Computed properties of Sc5RhAg4 (P4/mmm)

The starting structure is a calculated one from the Alexandria database (agm003643532).

How was it computed?
r2SCAN: meta-GGA DFT (our DFT code), gave the structure
HSE06: hybrid DFT (our DFT code), at the r2SCAN geometry
PBEsol: plane-wave DFT (our DFT code), relaxed for itself
MACE-MPA-0: machine-learned potential, relaxed for itself

Computing times, on virtual CPUs of a shared AMD EPYC server
Method | k-points | One run
r2SCAN (our DFT code) | 11×11×2 | 72 s on 1 CPU
r2SCAN (VASP) | 11×11×2 | not given
PBEsol (our DFT code) | 11×11×2 | 48 s on 1 CPU
r2SCAN (our DFT code, second run) | 11×11×2 | 45 s on 1 CPU
HSE06 (our DFT code) | 10×10×2 | 55 s on 8 CPUs
MACE-MPA-0 | n/a | under 1 s on 1 CPU
One run is the wall time to compute the 10-atom cell from scratch, at fixed geometry with those k-points, plus any analysis of its bands, orbitals and charges, which differs between methods.

HSE06 tends to make a metal's bands too wide and its moments too large, so a GGA is often nearer to measurement. The density of states is a broadened average over interpolated bands, and can be 20% or more from the value at the Fermi level itself.

Where are the atoms?
The crystal is tetragonal (P4/mmm). Its primitive cell in POSCAR format:
Sc5RhAg4
1.0
3.3503 0 0
0 3.3503 0
0 0 17.0954
Sc Rh Ag
5 1 4
Direct
0 0 0
0 0 0.2051
0 0 0.7949
0 0 0.41
0 0 0.59
0.5 0.5 0.5
0.5 0.5 0.1011
0.5 0.5 0.8989
0.5 0.5 0.3072
0.5 0.5 0.6928

What does the calculation predict?
Property | r2SCAN | HSE06 | PBEsol | MACE-MPA-0
Formation energy (eV/atom) | −0.436 | n/a | −0.434 | −0.425
Volume per atom (Å³) | 19.19 | n/a | 18.67 | 19.64
Bulk modulus (GPa) | n/a | n/a | 102 | 76
Density of states at E_F (states/eV per atom) | 0.73 | 0.54 | 0.85 | n/a
Shear modulus (GPa) | n/a | n/a | 32 | 31
Debye temperature from elasticity (K) | n/a | n/a | 277 | 273

It has no band gap in r2SCAN. It has none in HSE06 either. With 14×14×3 k-points in place of 11×11×2, r2SCAN gives a density of states at E_F of 0.67 states/eV per atom.

What is known of its stability?
At 0 K, PBEsol finds no imaginary vibration at the zone centre.